Relaxed structures: TaGeW2Si2

Hydrostatic pressure was applied to TaGeW2Si2. The atoms and the lattice relaxed at each pressure.

TaGeW2Si2 (Amm2), unstable to distortion according to a learned potential, relaxed in HSEsol:
{"group": "Amm2", "cell": {"a": 3.322, "b": 4.256, "c": 12.472}, "sites": [["Ge", "2b", 0.5, 0, 0.9268], ["Si", "2a", 0, 0, 0.7547], ["Si", "2b", 0.5, 0, 0.2452], ["Ta", "2a", 0, 0, 0.0882], ["W", "2a", 0, 0, 0.3923], ["W", "2b", 0.5, 0, 0.5928]]}

TaGeW2Si2 (Amm2), at 5 GPa, relaxed in r2SCAN:
{"group": "Amm2", "cell": {"a": 3.33, "b": 4.258, "c": 12.419}, "sites": [["Ge", "2b", 0.5, 0, 0.9254], ["Si", "2a", 0, 0, 0.7544], ["Si", "2b", 0.5, 0, 0.2455], ["Ta", "2a", 0, 0, 0.0885], ["W", "2a", 0, 0, 0.3934], ["W", "2b", 0.5, 0, 0.5927]]}

TaGeW2Si2 (Amm2), at 5 GPa, relaxed in PBEsol:
{"group": "Amm2", "cell": {"a": 3.299, "b": 4.26, "c": 12.422}, "sites": [["Ge", "2b", 0.5, 0, 0.9245], ["Si", "2a", 0, 0, 0.7542], ["Si", "2b", 0.5, 0, 0.2453], ["Ta", "2a", 0, 0, 0.0876], ["W", "2a", 0, 0, 0.3956], ["W", "2b", 0.5, 0, 0.5927]]}

TaGeW2Si2 (Amm2), at 5 GPa, relaxed in HSE06:
{"group": "Amm2", "cell": {"a": 3.324, "b": 4.253, "c": 12.425}, "sites": [["Ge", "2b", 0.5, 0, 0.9261], ["Si", "2a", 0, 0, 0.7549], ["Si", "2b", 0.5, 0, 0.2454], ["Ta", "2a", 0, 0, 0.0884], ["W", "2a", 0, 0, 0.3925], ["W", "2b", 0.5, 0, 0.5928]]}

TaGeW2Si2 (Amm2), at 5 GPa, relaxed in HSEsol:
{"group": "Amm2", "cell": {"a": 3.304, "b": 4.228, "c": 12.354}, "sites": [["Ge", "2b", 0.5, 0, 0.9259], ["Si", "2a", 0, 0, 0.7549], ["Si", "2b", 0.5, 0, 0.2454], ["Ta", "2a", 0, 0, 0.0882], ["W", "2a", 0, 0, 0.3931], ["W", "2b", 0.5, 0, 0.5925]]}

TaGeW2Si2 (Amm2), at 10 GPa, relaxed in r2SCAN:
{"group": "Amm2", "cell": {"a": 3.311, "b": 4.228, "c": 12.317}, "sites": [["Ge", "2b", 0.5, 0, 0.9246], ["Si", "2a", 0, 0, 0.7547], ["Si", "2b", 0.5, 0, 0.2457], ["Ta", "2a", 0, 0, 0.0884], ["W", "2a", 0, 0, 0.3939], ["W", "2b", 0.5, 0, 0.5927]]}

TaGeW2Si2 (Amm2), at 10 GPa, relaxed in PBEsol:
{"group": "Amm2", "cell": {"a": 3.281, "b": 4.229, "c": 12.322}, "sites": [["Ge", "2b", 0.5, 0, 0.9238], ["Si", "2a", 0, 0, 0.7545], ["Si", "2b", 0.5, 0, 0.2454], ["Ta", "2a", 0, 0, 0.0875], ["W", "2a", 0, 0, 0.396], ["W", "2b", 0.5, 0, 0.5927]]}

TaGeW2Si2 (Amm2), at 10 GPa, relaxed in HSE06:
{"group": "Amm2", "cell": {"a": 3.307, "b": 4.225, "c": 12.313}, "sites": [["Ge", "2b", 0.5, 0, 0.9253], ["Si", "2a", 0, 0, 0.7551], ["Si", "2b", 0.5, 0, 0.2456], ["Ta", "2a", 0, 0, 0.0885], ["W", "2a", 0, 0, 0.3931], ["W", "2b", 0.5, 0, 0.5925]]}

TaGeW2Si2 (Amm2), at 10 GPa, relaxed in HSEsol:
{"group": "Amm2", "cell": {"a": 3.287, "b": 4.201, "c": 12.25}, "sites": [["Ge", "2b", 0.5, 0, 0.9251], ["Si", "2a", 0, 0, 0.755], ["Si", "2b", 0.5, 0, 0.2456], ["Ta", "2a", 0, 0, 0.0883], ["W", "2a", 0, 0, 0.3937], ["W", "2b", 0.5, 0, 0.5923]]}

TaGeW2Si2 (Amm2), at 15 GPa, relaxed in r2SCAN:
{"group": "Amm2", "cell": {"a": 3.294, "b": 4.199, "c": 12.225}, "sites": [["Ge", "2b", 0.5, 0, 0.9239], ["Si", "2a", 0, 0, 0.7549], ["Si", "2b", 0.5, 0, 0.2458], ["Ta", "2a", 0, 0, 0.0883], ["W", "2a", 0, 0, 0.3944], ["W", "2b", 0.5, 0, 0.5926]]}

TaGeW2Si2 (Amm2), at 15 GPa, relaxed in PBEsol:
{"group": "Amm2", "cell": {"a": 3.264, "b": 4.2, "c": 12.234}, "sites": [["Ge", "2b", 0.5, 0, 0.9233], ["Si", "2a", 0, 0, 0.7548], ["Si", "2b", 0.5, 0, 0.2455], ["Ta", "2a", 0, 0, 0.0874], ["W", "2a", 0, 0, 0.3962], ["W", "2b", 0.5, 0, 0.5927]]}

TaGeW2Si2 (Amm2), at 15 GPa, relaxed in HSE06:
{"group": "Amm2", "cell": {"a": 3.29, "b": 4.199, "c": 12.216}, "sites": [["Ge", "2b", 0.5, 0, 0.9246], ["Si", "2a", 0, 0, 0.7552], ["Si", "2b", 0.5, 0, 0.2458], ["Ta", "2a", 0, 0, 0.0885], ["W", "2a", 0, 0, 0.3937], ["W", "2b", 0.5, 0, 0.5923]]}

TaGeW2Si2 (Amm2), at 15 GPa, relaxed in HSEsol:
{"group": "Amm2", "cell": {"a": 3.272, "b": 4.176, "c": 12.159}, "sites": [["Ge", "2b", 0.5, 0, 0.9245], ["Si", "2a", 0, 0, 0.7551], ["Si", "2b", 0.5, 0, 0.2458], ["Ta", "2a", 0, 0, 0.0883], ["W", "2a", 0, 0, 0.3941], ["W", "2b", 0.5, 0, 0.5921]]}

TaGeW2Si2 (Amm2), at 20 GPa, relaxed in r2SCAN:
{"group": "Amm2", "cell": {"a": 3.277, "b": 4.173, "c": 12.144}, "sites": [["Ge", "2b", 0.5, 0, 0.9234], ["Si", "2a", 0, 0, 0.7551], ["Si", "2b", 0.5, 0, 0.246], ["Ta", "2a", 0, 0, 0.0883], ["W", "2a", 0, 0, 0.3948], ["W", "2b", 0.5, 0, 0.5926]]}

TaGeW2Si2 (Amm2), at 20 GPa, relaxed in PBEsol:
{"group": "Amm2", "cell": {"a": 3.249, "b": 4.173, "c": 12.153}, "sites": [["Ge", "2b", 0.5, 0, 0.9228], ["Si", "2a", 0, 0, 0.755], ["Si", "2b", 0.5, 0, 0.2456], ["Ta", "2a", 0, 0, 0.0874], ["W", "2a", 0, 0, 0.3965], ["W", "2b", 0.5, 0, 0.5927]]}

TaGeW2Si2 (Amm2), at 20 GPa, relaxed in HSE06:
{"group": "Amm2", "cell": {"a": 3.275, "b": 4.175, "c": 12.132}, "sites": [["Ge", "2b", 0.5, 0, 0.924], ["Si", "2a", 0, 0, 0.7553], ["Si", "2b", 0.5, 0, 0.2459], ["Ta", "2a", 0, 0, 0.0885], ["W", "2a", 0, 0, 0.3941], ["W", "2b", 0.5, 0, 0.5922]]}

TaGeW2Si2 (Amm2), at 20 GPa, relaxed in HSEsol:
{"group": "Amm2", "cell": {"a": 3.255, "b": 4.152, "c": 12.081}, "sites": [["Ge", "2b", 0.5, 0, 0.9239], ["Si", "2a", 0, 0, 0.7553], ["Si", "2b", 0.5, 0, 0.246], ["Ta", "2a", 0, 0, 0.0883], ["W", "2a", 0, 0, 0.3945], ["W", "2b", 0.5, 0, 0.5921]]}
